Relaxed structures: Sc2NAs

Superlattices of Sc2NAs and Lu2NAs were built with (10-10) interfaces. Each has n planes of Sc and then n of Lu, and n was varied. Indices refer to the conventional cell of the ordered crystal (R-3m). Each stands free: its atoms and lattice relaxed, so the two kinds of layer share one in-plane lattice. The two pure crystals are given unstrained, in the same structure.

LuScNAs (P2/m), 1 + 1 superlattice, relaxed in PBEsol (VASP):
{"group": "P2/m", "cell": {"a": 6.029, "b": 3.476, "c": 6.454, "beta": 108.07}, "sites": [["As", "1a", 0, 0, 0], ["As", "1e", 0.5, 0.5, 0], ["Lu", "2m", 0.2356, 0, 0.7005], ["N", "1f", 0, 0.5, 0.5], ["N", "1g", 0.5, 0, 0.5], ["Sc", "2n", 0.2669, 0.5, 0.2926]]}

LuScNAs (P21/m), 2 + 2 superlattice, relaxed in PBEsol (VASP):
{"group": "P2_1/m", "cell": {"a": 7.312, "b": 3.477, "c": 10.125, "beta": 94.67}, "sites": [["As", "2e", 0.1385, 0.75, 0.1277], ["As", "2e", 0.3895, 0.25, 0.3778], ["Lu", "2e", 0.1015, 0.75, 0.3926], ["Lu", "2e", 0.1522, 0.75, 0.8619], ["N", "2e", 0.1249, 0.75, 0.6263], ["N", "2e", 0.3756, 0.25, 0.8755], ["Sc", "2e", 0.3412, 0.25, 0.6461], ["Sc", "2e", 0.411, 0.25, 0.1091]]}

Lu2NAs (R-3m), relaxed in r2SCAN (VASP):
{"group": "R-3m", "cell": {"a": 3.635, "c": 18.533}, "sites": [["As", "3a", 0, 0, 0], ["Lu", "6c", 0, 0, 0.237], ["N", "3b", 0, 0, 0.5]]}

Lu2NAs (R-3m), relaxed in PBEsol (VASP):
{"group": "R-3m", "cell": {"a": 3.571, "c": 18.569}, "sites": [["As", "3a", 0, 0, 0], ["Lu", "6c", 0, 0, 0.2359], ["N", "3b", 0, 0, 0.5]]}
